Relaxed structures: Ca3Ni8In

The amount of Mn in Ca3Ni8In was varied, by putting it in place of one Ni atom (site 3 of 4) in cells of 36 and 12 atoms. In each cell the atoms and the lattice relaxed.

Mn substituting for Ni (site 3 of 4) in Ca3Ni8In (R3m), 4.17% Mn, spin-polarized, relaxed in PBEsol:
36
Lattice="-7.4294 -4.3128 0.0147 -7.4091 4.2776 0.0295 2.4938 -1.4398 -8.1477" pbc="T T T"
Ni -7.396 -4.324 -7.633
Ni -9.866 -0.047 -7.618
Ni -4.899 -0.039 -7.644
In -9.848 -2.882 -7.124
In -4.932 -2.922 -7.139
In -7.388 1.398 -7.113
Ni -6.163 -5.042 -5.655
Ni -2.491 -2.874 -5.69
Mn -3.688 -0.738 -5.656
Ni -1.239 -0.707 -5.69
Ni -7.407 -2.878 -5.649
Ni -11.123 -0.76 -5.634
Ni -8.627 -0.756 -5.641
Ni -6.166 -0.761 -5.629
Ni -4.907 1.42 -5.629
Ca -4.973 -2.922 -4.087
Ca -9.869 -2.846 -4.072
Ca -7.417 1.415 -4.115
Ni -7.41 -1.449 -3.564
Ni -2.51 -1.418 -3.576
Ni -4.933 2.841 -3.564
Ca -0.007 -0.014 -3.079
Ca -9.884 -0.011 -3.049
Ca -4.966 0 -3.031
Ni -11.141 -2.157 -1.477
Ni -8.632 -2.158 -1.481
Ni -6.206 -2.165 -1.491
Ni -3.693 -2.15 -1.502
Ni -12.36 -0.059 -1.466
Ni -7.42 -0.043 -1.488
Ni -2.468 -0.028 -1.502
Ni -8.665 2.135 -1.493
Ni -6.156 2.146 -1.488
Ca -9.877 -0.017 0.025
Ca -4.924 -0.024 -0.027
Ca -7.407 4.261 0.025

Mn substituting for Ni (site 3 of 4) in Ca3Ni8In (R3m), 12.5% Mn, spin-polarized, relaxed in PBEsol:
12
Lattice="-4.9528 -0.0365 0.039 2.4448 -4.3075 -0.039 2.4236 1.4967 8.1839" pbc="T T T"
Ni 0.012 -2.903 0.464
In -2.456 -1.478 1
Ni -1.291 -3.602 2.476
Mn 1.202 -3.59 2.462
Ni -0.033 -1.425 2.476
Ca 2.406 -1.389 4.064
Ni -0.078 0.045 4.597
Ca -0.102 -2.837 5.122
Ni 2.4 -2.861 6.647
Ni -1.275 -0.684 6.686
Ni 1.168 -0.674 6.653
Ca -2.492 1.439 8.179
